Relaxed structures: EuRu4P12

One point defect at a time was put into EuRu4P12: Ru-on-P antisite; Eu interstitial. The perfect cell has 34 atoms. Its lattice was held, and the atoms relaxed.

A neutral Ru-on-P antisite in EuRu4P12 (Im-3), 34-atom cell, spin-polarized, relaxed in LDA:
34
Lattice="0 -7.971 0 0 0 7.971 -7.971 0 0" pbc="T T T"
Eu -7.963 -7.95 0
P -5.145 -6.801 0
P -2.858 -6.841 0
P -5.123 -1.13 0
P -2.845 -1.15 0
P -5.106 -3.988 1.139
P -2.828 -3.993 1.135
P -7.946 -2.849 1.13
P -7.964 -5.116 1.155
Ru -5.969 -5.976 2.04
Ru -1.999 -6.001 1.975
Ru -5.964 -1.986 1.976
Ru -1.963 -2.012 1.984
P -3.974 -6.849 2.824
P -3.966 -1.155 2.83
P -6.822 -0.013 2.849
P -1.141 -0.013 2.84
P -1.314 -5.151 3.985
Ru -7.059 -5.035 3.985
Eu -3.933 -3.939 3.985
P -6.764 -2.828 3.985
P -1.145 -2.826 3.985
P -3.974 -6.849 5.147
P -3.966 -1.155 5.141
P -6.822 -0.013 5.122
P -1.141 -0.013 5.131
Ru -5.969 -5.976 5.931
Ru -1.999 -6.001 5.996
Ru -5.964 -1.986 5.995
Ru -1.963 -2.012 5.987
P -7.964 -5.116 6.816
P -5.106 -3.988 6.832
P -2.828 -3.993 6.836
P -7.946 -2.849 6.841

A neutral Eu interstitial in EuRu4P12 (Im-3), 34-atom cell, spin-polarized, relaxed in LDA:
35
Lattice="0 -7.971 0 0 0 7.971 -7.971 0 0" pbc="T T T"
P -5.073 -6.842 0.035
P -2.835 -6.841 0.032
P -5.073 -1.129 0.035
P -2.835 -1.13 0.032
P -7.929 -6.087 0.934
P -7.929 -1.884 0.934
P -5.115 -3.985 1.17
P -2.781 -3.985 1.167
Ru -5.903 -6.023 2.04
Ru -1.992 -6.026 2.033
Ru -5.903 -1.948 2.04
Ru -1.992 -1.945 2.033
Eu -7.936 -3.985 2.173
P -3.948 -6.834 2.916
P -3.948 -1.137 2.916
P -6.784 0 2.859
P -1.11 0 2.851
Eu -3.95 -3.985 3.99
P -6.665 -5.186 4.082
P -1.237 -5.187 4.078
P -6.665 -2.785 4.082
P -1.237 -2.784 4.078
P -6.678 0 5.049
P -1.232 0 5.036
P -3.953 -6.838 5.188
P -3.953 -1.133 5.188
Ru -5.925 -5.972 6.017
Ru -1.982 -5.97 6.013
Ru -5.925 -1.999 6.017
Ru -1.982 -2.001 6.013
P -7.937 -5.154 6.908
P -5.09 -3.985 6.881
P -2.815 -3.985 6.879
P -7.937 -2.817 6.908
Eu -7.961 0 7.264
